Relaxed structures: V3GaN

One point defect at a time was put into V3GaN: N vacancy; V vacancy (site 1 of 2); Ga vacancy. The perfect cell has 30 atoms. Its lattice was held, and the atoms relaxed.

V3GaN (Cmcm), relaxed in r2SCAN+D3(BJ):
{"group": "Cmcm", "cell": {"a": 2.949, "b": 10.049, "c": 7.795}, "sites": [["Ga", "4c", 0, 0.2581, 0.75], ["N", "4a", 0, 0, 0], ["V", "4c", 0, 0.0341, 0.25], ["V", "8f", 0, 0.3725, 0.0448]]}

A neutral N vacancy in V3GaN (Cmcm), 30-atom cell, relaxed in r2SCAN:
{"group": "C2/m", "cell": {"a": 10.14, "b": 8.883, "c": 7.828, "beta": 90.0}, "sites": [["Ga", "4i", 0.2447, 0.5, 0.2481], ["Ga", "8j", 0.2401, 0.1627, 0.2529], ["N", "2c", 0, 0, 0.5], ["N", "4g", 0, 0.3338, 0], ["N", "4h", 0, 0.3317, 0.5], ["V", "4i", 0.023, 0, 0.2183], ["V", "4i", 0.1249, 0.5, 0.5414], ["V", "4i", 0.1269, 0.5, 0.9513], ["V", "8j", 0.0371, 0.3338, 0.2498], ["V", "8j", 0.1248, 0.1642, 0.5419], ["V", "8j", 0.13, 0.1727, 0.953]]}

A neutral N vacancy in V3GaN (Cmcm), 30-atom cell, relaxed in PBEsol:
{"group": "C2/m", "cell": {"a": 10.116, "b": 8.775, "c": 7.826, "beta": 90.0}, "sites": [["Ga", "4i", 0.2455, 0.5, 0.2486], ["Ga", "8j", 0.2417, 0.1635, 0.2524], ["N", "2c", 0, 0, 0.5], ["N", "4g", 0, 0.3331, 0], ["N", "4h", 0, 0.3321, 0.5], ["V", "4i", 0.0244, 0, 0.2254], ["V", "4i", 0.1248, 0.5, 0.5392], ["V", "4i", 0.1263, 0.5, 0.9552], ["V", "8j", 0.0357, 0.3336, 0.2495], ["V", "8j", 0.1248, 0.1649, 0.5391], ["V", "8j", 0.1297, 0.1718, 0.9564]]}

A neutral N vacancy in V3GaN (Cmcm), 30-atom cell, relaxed in r2SCAN+D3(BJ):
{"group": "C2/m", "cell": {"a": 10.049, "b": 8.846, "c": 7.795, "beta": 90.0}, "sites": [["Ga", "4i", 0.2448, 0.5, 0.248], ["Ga", "8j", 0.2401, 0.1629, 0.2528], ["N", "2c", 0, 0, 0.5], ["N", "4g", 0, 0.3338, 0], ["N", "4h", 0, 0.3318, 0.5], ["V", "4i", 0.0237, 0, 0.2187], ["V", "4i", 0.126, 0.5, 0.5414], ["V", "4i", 0.1279, 0.5, 0.951], ["V", "8j", 0.0372, 0.3339, 0.2499], ["V", "8j", 0.1258, 0.1644, 0.5422], ["V", "8j", 0.1306, 0.1725, 0.9526]]}

A neutral V vacancy (site 1 of 2) in V3GaN (Cmcm), 30-atom cell, relaxed in r2SCAN:
{"group": "Amm2", "cell": {"a": 7.828, "b": 8.883, "c": 10.14}, "sites": [["Ga", "2a", 0, 0, 0.072], ["Ga", "2b", 0.5, 0, 0.5908], ["Ga", "4d", 0, 0.1772, 0.5765], ["Ga", "4e", 0.5, 0.1528, 0.0976], ["N", "4c", 0.2502, 0, 0.3371], ["N", "8f", 0.2523, 0.1675, 0.8312], ["V", "2a", 0, 0, 0.3791], ["V", "4c", 0.2007, 0, 0.703], ["V", "4c", 0.2921, 0, 0.9549], ["V", "4d", 0, 0.1676, 0.8609], ["V", "4e", 0.5, 0.167, 0.7943], ["V", "8f", 0.2061, 0.1615, 0.2121], ["V", "8f", 0.2957, 0.1644, 0.459]]}

A neutral V vacancy (site 1 of 2) in V3GaN (Cmcm), 30-atom cell, relaxed in PBEsol:
{"group": "Amm2", "cell": {"a": 7.826, "b": 8.775, "c": 10.116}, "sites": [["Ga", "2a", 0, 0, 0.0737], ["Ga", "2b", 0.5, 0, 0.5899], ["Ga", "4d", 0, 0.1746, 0.5767], ["Ga", "4e", 0.5, 0.1545, 0.0966], ["N", "4c", 0.2532, 0, 0.3359], ["N", "8f", 0.2518, 0.1674, 0.8316], ["V", "2a", 0, 0, 0.3738], ["V", "4c", 0.2048, 0, 0.7046], ["V", "4c", 0.2899, 0, 0.9556], ["V", "4d", 0, 0.1673, 0.8616], ["V", "4e", 0.5, 0.1656, 0.7964], ["V", "8f", 0.2078, 0.1622, 0.2119], ["V", "8f", 0.2932, 0.1645, 0.4584]]}

A neutral V vacancy (site 1 of 2) in V3GaN (Cmcm), 30-atom cell, relaxed in r2SCAN+D3(BJ):
{"group": "Amm2", "cell": {"a": 7.795, "b": 8.846, "c": 10.049}, "sites": [["Ga", "2a", 0, 0, 0.0723], ["Ga", "2b", 0.5, 0, 0.5909], ["Ga", "4d", 0, 0.1765, 0.5763], ["Ga", "4e", 0.5, 0.152, 0.0983], ["N", "4c", 0.251, 0, 0.3368], ["N", "8f", 0.2521, 0.1676, 0.8312], ["V", "2a", 0, 0, 0.3784], ["V", "4c", 0.2009, 0, 0.7019], ["V", "4c", 0.2919, 0, 0.9559], ["V", "4d", 0, 0.1676, 0.8617], ["V", "4e", 0.5, 0.167, 0.7941], ["V", "8f", 0.2058, 0.1617, 0.2108], ["V", "8f", 0.2968, 0.1645, 0.46]]}

A neutral Ga vacancy in V3GaN (Cmcm), 30-atom cell, relaxed in r2SCAN:
{"group": "Amm2", "cell": {"a": 7.828, "b": 8.883, "c": 10.14}, "sites": [["Ga", "2a", 0, 0, 0.0766], ["Ga", "4d", 0, 0.1682, 0.5773], ["Ga", "4e", 0.5, 0.168, 0.0906], ["N", "4c", 0.2531, 0, 0.3364], ["N", "8f", 0.2534, 0.1687, 0.8351], ["V", "2a", 0, 0, 0.3717], ["V", "2b", 0.5, 0, 0.2932], ["V", "4c", 0.2112, 0, 0.7035], ["V", "4c", 0.2923, 0, 0.9581], ["V", "4d", 0, 0.167, 0.867], ["V", "4e", 0.5, 0.158, 0.7865], ["V", "8f", 0.2087, 0.1672, 0.208], ["V", "8f", 0.3004, 0.1629, 0.4643]]}

A neutral Ga vacancy in V3GaN (Cmcm), 30-atom cell, relaxed in PBEsol:
{"group": "Amm2", "cell": {"a": 7.826, "b": 8.775, "c": 10.116}, "sites": [["Ga", "2a", 0, 0, 0.0773], ["Ga", "4d", 0, 0.1689, 0.5783], ["Ga", "4e", 0.5, 0.1662, 0.0894], ["N", "4c", 0.2528, 0, 0.337], ["N", "8f", 0.2534, 0.1688, 0.8348], ["V", "2a", 0, 0, 0.371], ["V", "2b", 0.5, 0, 0.2951], ["V", "4c", 0.2131, 0, 0.705], ["V", "4c", 0.2894, 0, 0.9572], ["V", "4d", 0, 0.1672, 0.8656], ["V", "4e", 0.5, 0.1598, 0.7865], ["V", "8f", 0.2116, 0.1664, 0.2087], ["V", "8f", 0.2984, 0.1641, 0.4636]]}

A neutral Ga vacancy in V3GaN (Cmcm), 30-atom cell, relaxed in r2SCAN+D3(BJ):
{"group": "Amm2", "cell": {"a": 7.795, "b": 8.846, "c": 10.049}, "sites": [["Ga", "2a", 0, 0, 0.0767], ["Ga", "4d", 0, 0.1673, 0.5775], ["Ga", "4e", 0.5, 0.1675, 0.0904], ["N", "4c", 0.253, 0, 0.3362], ["N", "8f", 0.2533, 0.1688, 0.8352], ["V", "2a", 0, 0, 0.3715], ["V", "2b", 0.5, 0, 0.2931], ["V", "4c", 0.2132, 0, 0.702], ["V", "4c", 0.2926, 0, 0.9591], ["V", "4d", 0, 0.1672, 0.8677], ["V", "4e", 0.5, 0.1579, 0.7859], ["V", "8f", 0.2081, 0.1673, 0.207], ["V", "8f", 0.3017, 0.1622, 0.4655]]}
